Relaxed structures: CrGe2S3

A uniaxial stress strained CrGe2S3 along [001]. Positive strain is tensile. Indices refer to the conventional cell of the ordered crystal (Immm). The atoms and the rest of the lattice relaxed, so that the only stress is the imposed one.

CrGe2S3 (Immm), spin-polarized, unstable to distortion according to a learned potential, relaxed in PBEsol (VASP):
{"group": "Immm", "cell": {"a": 3.674, "b": 5.227, "c": 11.069}, "sites": [["Cr", "2a", 0, 0, 0], ["Ge", "4i", 0, 0, 0.3334], ["S", "2d", 0, 0.5, 0], ["S", "4j", 0, 0.5, 0.3484]]}

CrGe2S3 (Immm), -2.4% uniaxial strain along [001], spin-polarized, relaxed in PBEsol (VASP):
{"group": "Immm", "cell": {"a": 3.729, "b": 5.228, "c": 10.803}, "sites": [["Cr", "2a", 0, 0, 0], ["Ge", "4i", 0, 0, 0.3329], ["S", "2d", 0, 0.5, 0], ["S", "4j", 0, 0.5, 0.3476]]}

CrGe2S3 (Immm), -1.2% uniaxial strain along [001], spin-polarized, relaxed in PBEsol (VASP):
{"group": "Immm", "cell": {"a": 3.701, "b": 5.228, "c": 10.936}, "sites": [["Cr", "2a", 0, 0, 0], ["Ge", "4i", 0, 0, 0.3331], ["S", "2d", 0, 0.5, 0], ["S", "4j", 0, 0.5, 0.348]]}

CrGe2S3 (Immm), +1.2% uniaxial strain along [001], spin-polarized, relaxed in PBEsol (VASP):
{"group": "Immm", "cell": {"a": 3.647, "b": 5.225, "c": 11.202}, "sites": [["Cr", "2a", 0, 0, 0], ["Ge", "4i", 0, 0, 0.3337], ["S", "2d", 0, 0.5, 0], ["S", "4j", 0, 0.5, 0.3489]]}

CrGe2S3 (Immm), +2.4% uniaxial strain along [001], spin-polarized, relaxed in PBEsol (VASP):
{"group": "Immm", "cell": {"a": 3.619, "b": 5.223, "c": 11.335}, "sites": [["Cr", "2a", 0, 0, 0], ["Ge", "4i", 0, 0, 0.3341], ["S", "2d", 0, 0.5, 0], ["S", "4j", 0, 0.5, 0.3496]]}

CrGe2S3 (Immm), +2.4% uniaxial strain along [001], other dimensions held, spin-polarized, relaxed in PBEsol (VASP):
{"group": "Immm", "cell": {"a": 3.674, "b": 5.227, "c": 11.335}, "sites": [["Cr", "2a", 0, 0, 0], ["Ge", "4i", 0, 0, 0.3342], ["S", "2d", 0, 0.5, 0], ["S", "4j", 0, 0.5, 0.3498]]}
